Crystal record: TaAg6Al6 (Imm2)

This crystal was built from WAg6Al6 (Imm2; itself made from MoAl12 by substitution) by replacing W by Ta.

Method
We optimised the atoms and lattice with plane-wave PBE in VASP, keeping the symmetry. For comparison we relaxed it with the machine-learned potential PET-MAD-S 1.6.

Computing times, on virtual CPUs of a shared server
Method | k-points | One run
PBE (VASP) | 6×6×6 | 3.2 min on 2 CPUs
SCAN (VASP) | 6×6×6 | 7.8 min on 4 CPUs
PET-MAD-S 1.6 | n/a | under 1 s on 1 CPU
One run is the wall time to compute the 13-atom cell from scratch, at fixed geometry with those k-points, plus any analysis of its bands, orbitals and charges, which differs between methods.

The density of states is a broadened average over interpolated bands, and can be 20% or more from the value at the Fermi level itself.

Structure
Orthorhombic, Imm2 (No. 44), with a = 7.643 Å, b = 7.953 Å, c = 7.641 Å
Al 4d (0, 0.190, 0.309), 4c (0.316, 0, 0.185), 4d (0, 0.180, 0.698)
Ag 8e (0.301, 0.187, 0.494), 4c (0.318, 0, 0.814)
Ta 2a (0, 0, 0.012)

Properties
Formation energy (eV/atom): PBE gives 0.075, PET-MAD-S 1.6 gives 0.101
Volume per atom (Å³): PBE gives 17.86, PET-MAD-S 1.6 gives 17.46
Bulk modulus (GPa): PET-MAD-S 1.6 gives 95
Density of states within 0.4 eV of E_F (states/eV per atom): PBE gives 0.46

It has no band gap in PBE.

Stability
At 0 K, PET-MAD-S 1.6 finds no imaginary vibration at the zone centre. In PBE it is unstable against its elements.